Crystal record: Ga4Al3P3Sb4 (R3m)

The starting structure is that of GaSb (F-43m), with 3/7 of the Sb replaced by P and 3/7 of the Ga replaced by Al in one ordered arrangement.

How was it computed?
The geometry is from r2SCAN (our DFT code, 500 eV cutoff) under symmetry constraints. Values from PBEsol (our DFT code) follow a separate relaxation.

Computing times, on virtual CPUs of a shared AMD EPYC server
Method | k-points | One run
r2SCAN (our DFT code) | 7×7×7 | 2.3 min on 2 CPUs
r2SCAN (VASP) | 7×7×7 | not given
PBEsol (our DFT code) | 7×7×7 | 88 s on 2 CPUs
r2SCAN+D3(BJ) (our DFT code) | 7×7×7 | 1.9 min on 1 CPU
HSE06 (our DFT code) | 3×3×3 | 1.7 min on 2 CPUs
HSE06 (VASP) | 3×3×3 | not given
One run is the wall time to compute the 14-atom cell from scratch, at fixed geometry with those k-points, plus any analysis of its bands, orbitals and charges, which differs between methods. Semilocal runs correct the energies, forces and stresses of HSE06 (our DFT code) and HSE06 (VASP) for a coarse k-mesh, and a single run's time leaves them out.

The formation energy's elemental references include orthorhombic P. The hardness isn't simulated, but is estimated as 0.151 times the shear modulus, by Teter's empirical rule. In tests on known covalent crystals, that was typically within 20% of the measured hardness, and at times 50% off. It leaves out the hardening of real samples by alloying, dopants and other defects.

What does the calculation predict?
Property | Method and value
Formation energy (eV/atom) | r2SCAN gives −0.314, PBEsol gives −0.190
Bulk modulus (GPa) | PBEsol gives 62
Vickers hardness estimate (GPa) | PBEsol gives 5.1
Shear modulus (GPa) | PBEsol gives 34

GAM in the program VASP disagrees on the formation energy, giving 0.052 eV/atom.

What is known of its stability?
At 0 K, PBEsol finds no imaginary vibration at the zone centre.

Where are the atoms?
The crystal is trigonal, R3m (No. 160, hexagonal axes), with a = 4.146 Å, c = 71.235 Å. Its sites are Al 3a (0, 0, 0.5740), 3a (0, 0, 0.1464), 3a (0, 0, 0.7107); P 3a (0, 0, 0.6072), 3a (0, 0, 0.1796), 3a (0, 0, 0.0346); Ga 3a (0, 0, 0.0013), 3a (0, 0, 0.2836), 3a (0, 0, 0.8561), 3a (0, 0, 0.4287); Sb 3a (0, 0, 0.3209), 3a (0, 0, 0.8932), 3a (0, 0, 0.4655), 3a (0, 0, 0.7482).